Relaxed structures: LaRuIrAsP

In LaRuIrAsP, every Ru atom was replaced by Fe or Co. Each began in the structure of LaRuIrAsP, and the atoms and the lattice relaxed within its symmetry.

LaRuIrAsP (C222), relaxed in optB86b-vdW (VASP):
{"group": "C222", "cell": {"a": 5.722, "b": 11.344, "c": 5.731}, "sites": [["As", "4g", 0, 0.1298, 0], ["Ir", "4k", 0.25, 0.25, 0.2558], ["La", "2b", 0, 0.5, 0], ["La", "2d", 0, 0, 0.5], ["P", "4h", 0, 0.3574, 0.5], ["Ru", "4k", 0.25, 0.25, 0.7464]]}

LaRuIrAsP (C222), relaxed in MS-PBEl (VASP):
{"group": "C222", "cell": {"a": 5.698, "b": 11.387, "c": 5.705}, "sites": [["As", "4g", 0, 0.1311, 0], ["Ir", "4k", 0.25, 0.25, 0.2548], ["La", "2b", 0, 0.5, 0], ["La", "2d", 0, 0, 0.5], ["P", "4h", 0, 0.3551, 0.5], ["Ru", "4k", 0.25, 0.25, 0.7469]]}

LaRuIrAsP (C222), relaxed in HISS (our DFT code):
{"group": "C222", "cell": {"a": 5.67, "b": 11.355, "c": 5.68}, "sites": [["As", "4g", 0, 0.3664, 0], ["Ir", "4k", 0.25, 0.25, 0.7449], ["La", "2a", 0, 0, 0], ["La", "2c", 0, 0.5, 0.5], ["P", "4h", 0, 0.1472, 0.5], ["Ru", "4k", 0.25, 0.25, 0.2536]]}

LaRuIrAsP (C222), relaxed in HSE06 (our DFT code):
{"group": "C222", "cell": {"a": 5.683, "b": 11.384, "c": 5.693}, "sites": [["As", "4g", 0, 0.1327, 0], ["Ir", "4k", 0.25, 0.25, 0.2552], ["La", "2b", 0, 0.5, 0], ["La", "2d", 0, 0, 0.5], ["P", "4h", 0, 0.3539, 0.5], ["Ru", "4k", 0.25, 0.25, 0.7464]]}

LaFeIrAsP (C222), relaxed in PBEsol (our DFT code):
{"group": "C222", "cell": {"a": 5.532, "b": 11.287, "c": 5.546}, "sites": [["As", "4g", 0, 0.3666, 0], ["Fe", "4k", 0.25, 0.25, 0.2554], ["Ir", "4k", 0.25, 0.25, 0.7431], ["La", "2a", 0, 0, 0], ["La", "2c", 0, 0.5, 0.5], ["P", "4h", 0, 0.1441, 0.5]]}

LaFeIrAsP (C222), relaxed in HISS (our DFT code):
{"group": "C222", "cell": {"a": 5.583, "b": 11.099, "c": 5.597}, "sites": [["As", "4g", 0, 0.1352, 0], ["Fe", "4k", 0.25, 0.25, 0.7443], ["Ir", "4k", 0.25, 0.25, 0.2574], ["La", "2b", 0, 0.5, 0], ["La", "2d", 0, 0, 0.5], ["P", "4h", 0, 0.3533, 0.5]]}

LaFeIrAsP (C222), relaxed in HSE06 (our DFT code):
{"group": "C222", "cell": {"a": 5.581, "b": 11.19, "c": 5.594}, "sites": [["As", "4g", 0, 0.1349, 0], ["Fe", "4k", 0.25, 0.25, 0.7443], ["Ir", "4k", 0.25, 0.25, 0.2572], ["La", "2b", 0, 0.5, 0], ["La", "2d", 0, 0, 0.5], ["P", "4h", 0, 0.354, 0.5]]}

LaCoIrAsP (C222), relaxed in PBEsol (our DFT code):
{"group": "C222", "cell": {"a": 5.441, "b": 11.64, "c": 5.45}, "sites": [["As", "4g", 0, 0.3703, 0], ["Co", "4k", 0.25, 0.25, 0.2552], ["Ir", "4k", 0.25, 0.25, 0.7433], ["La", "2a", 0, 0, 0], ["La", "2c", 0, 0.5, 0.5], ["P", "4h", 0, 0.1413, 0.5]]}

LaCoIrAsP (C222), relaxed in optB86b-vdW (VASP):
{"group": "C222", "cell": {"a": 5.486, "b": 11.716, "c": 5.498}, "sites": [["As", "4g", 0, 0.3706, 0], ["Co", "4k", 0.25, 0.25, 0.2554], ["Ir", "4k", 0.25, 0.25, 0.7425], ["La", "2a", 0, 0, 0], ["La", "2c", 0, 0.5, 0.5], ["P", "4h", 0, 0.1404, 0.5]]}

LaCoIrAsP (C222), relaxed in MS-PBEl (VASP):
{"group": "C222", "cell": {"a": 5.46, "b": 11.76, "c": 5.468}, "sites": [["As", "4g", 0, 0.3695, 0], ["Co", "4k", 0.25, 0.25, 0.2552], ["Ir", "4k", 0.25, 0.25, 0.7437], ["La", "2a", 0, 0, 0], ["La", "2c", 0, 0.5, 0.5], ["P", "4h", 0, 0.1421, 0.5]]}

LaCoIrAsP (C222), relaxed in HISS (our DFT code):
{"group": "C222", "cell": {"a": 5.442, "b": 11.738, "c": 5.455}, "sites": [["As", "4g", 0, 0.3672, 0], ["Co", "4k", 0.25, 0.25, 0.2563], ["Ir", "4k", 0.25, 0.25, 0.7431], ["La", "2a", 0, 0, 0], ["La", "2c", 0, 0.5, 0.5], ["P", "4h", 0, 0.1452, 0.5]]}

LaCoIrAsP (C222), relaxed in HSE06 (our DFT code):
{"group": "C222", "cell": {"a": 5.449, "b": 11.77, "c": 5.462}, "sites": [["As", "4g", 0, 0.1317, 0], ["Co", "4k", 0.25, 0.25, 0.744], ["Ir", "4k", 0.25, 0.25, 0.2567], ["La", "2b", 0, 0.5, 0], ["La", "2d", 0, 0, 0.5], ["P", "4h", 0, 0.3561, 0.5]]}
